Relaxed structures: ZrS2

One point defect at a time was put into a sheet of ZrS2: S vacancy; Zr vacancy; S-on-Zr antisite. The perfect cell has 36 atoms. Its lattice was held, and the atoms relaxed.

A sheet of ZrS2, relaxed in LDA (GPAW):
36
Lattice="0 12.4646 0 -10.7946 -6.2323 0 0 0 15.9191" pbc="T T F"
S -8.996 -5.194 6.519
S -7.196 -2.077 6.519
S -3.598 -2.077 6.519
S -8.996 1.039 6.519
S -5.397 1.039 6.519
S -1.799 1.039 6.519
S -7.196 4.155 6.519
S -3.598 4.155 6.519
S 0 4.155 6.519
S -5.397 7.271 6.519
S -1.799 7.271 6.519
S 0 10.387 6.519
Zr -8.996 -3.116 7.96
Zr -5.397 -3.116 7.96
Zr -7.196 0 7.96
Zr -3.598 0 7.96
Zr 0 0 7.96
Zr -8.996 3.116 7.96
Zr -5.397 3.116 7.96
Zr -1.799 3.116 7.96
Zr -7.196 6.232 7.96
Zr -3.598 6.232 7.96
Zr 0 6.232 7.96
Zr -1.799 9.348 7.96
S -7.196 -4.155 9.4
S -8.996 -1.039 9.4
S -5.397 -1.039 9.4
S -1.799 -1.039 9.4
S -7.196 2.077 9.4
S -3.598 2.077 9.4
S 0 2.077 9.4
S -8.996 5.194 9.4
S -5.397 5.194 9.4
S -1.799 5.194 9.4
S -3.598 8.31 9.4
S 0 8.31 9.4

A neutral S vacancy in a sheet of ZrS2, 36-atom cell, spin-polarized, relaxed in LDA (GPAW):
35
Lattice="0 12.4646 0 -10.7946 -6.2323 0 0 0 15.9191" pbc="T T F"
S -5.397 1.039 6.391
S -1.799 7.271 6.391
S -10.701 -2.095 6.548
S -7.29 -2.095 6.548
S -3.66 -2.113 6.457
S -1.737 0.966 6.548
S -8.996 1.11 6.457
S -3.536 4.119 6.457
S -7.165 4.245 6.548
S -5.46 7.199 6.548
S -0.031 10.478 6.548
Zr -5.438 -3.14 7.937
Zr -3.688 -0.031 7.892
Zr -7.178 0.094 7.892
Zr -5.326 3.053 7.892
Zr -1.758 3.093 7.937
Zr -8.996 3.163 7.937
Zr -3.508 6.202 7.892
Zr -0.018 6.326 7.892
Zr -1.871 9.286 7.892
Zr -8.996 -2.813 8.198
Zr -0.263 -0.152 8.198
Zr -6.934 6.081 8.198
S -10.728 -4.193 9.372
S -7.263 -4.193 9.372
S -5.415 -1.036 9.371
S -7.185 2.091 9.371
S -3.592 2.061 9.371
S -1.782 5.197 9.371
S -8.996 5.27 9.372
S -3.604 8.293 9.371
S -0.011 8.323 9.371
S -1.959 -1.131 9.501
S -8.996 -0.854 9.501
S -5.237 5.101 9.501

A neutral Zr vacancy in a sheet of ZrS2, 36-atom cell, relaxed in LDA (GPAW):
35
Lattice="0 12.4646 0 -10.7946 -6.2323 0 0 0 15.9191" pbc="T T F"
S -8.83 -5.087 6.001
S -7.052 -2.018 6.389
S -7.19 3.96 6.393
S -0.175 4.273 6.393
S -5.283 7.382 6.389
S -8.996 0.976 6.487
S -3.662 4.202 6.487
S -5.216 0.933 6.719
S -1.809 7.497 6.719
S -3.405 -1.955 6.851
S -1.388 0.994 7.181
S -10.637 4.549 7.181
Zr -9.032 -3.181 7.455
Zr -7.28 6.249 7.455
Zr -5.411 -3.113 7.969
Zr -7.161 -0.082 7.969
Zr -8.896 2.923 7.969
Zr -5.411 3.119 7.969
Zr -1.926 3.315 7.969
Zr -0.013 6.235 7.969
Zr -3.66 6.32 7.969
Zr -3.541 -0.011 8.483
Zr -1.789 9.419 8.483
S -0.184 1.689 8.757
S -9.433 5.244 8.757
S -7.417 -4.271 9.088
S -9.013 -1.259 9.22
S -5.606 5.305 9.22
S -5.538 -1.144 9.549
S -10.646 1.965 9.545
S -7.159 2.036 9.452
S -3.631 2.278 9.545
S -1.825 5.262 9.452
S -3.769 8.256 9.549
S -1.991 -1.139 9.938

A neutral S-on-Zr antisite in a sheet of ZrS2, 36-atom cell, relaxed in LDA (GPAW):
36
Lattice="0 12.4646 0 -10.7946 -6.2323 0 0 0 15.9191" pbc="T T F"
S -9.016 -5.202 6.503
S -3.622 -2.088 6.502
S -1.789 1.03 6.503
S -7.183 4.144 6.502
S -0.005 4.176 6.502
S -0.005 10.405 6.503
S -7.128 -2.02 6.556
S -8.987 0.946 6.556
S -5.489 1.073 6.556
S -3.677 4.213 6.556
S -1.818 7.179 6.556
S -5.316 7.305 6.556
Zr -8.944 -3.151 7.805
Zr -3.602 0.067 7.805
Zr -9.059 3.084 7.805
Zr -1.861 3.082 7.805
Zr -7.203 6.299 7.805
Zr -1.746 9.316 7.805
Zr -5.363 -3.093 8.04
Zr -5.442 3.139 8.04
Zr -0.005 6.187 8.04
Zr -7.202 0 8.114
Zr -3.603 6.232 8.114
S -0.005 0 8.319
S -1.65 -0.949 9.326
S -0.005 1.899 9.326
S -9.155 5.283 9.326
S -7.222 -4.167 9.36
S -9.012 -1.144 9.433
S -5.305 -0.996 9.433
S -7.287 2.14 9.433
S -3.583 2.066 9.36
S -1.793 5.088 9.433
S -5.5 5.236 9.433
S -0.005 8.333 9.36
S -3.518 8.372 9.433
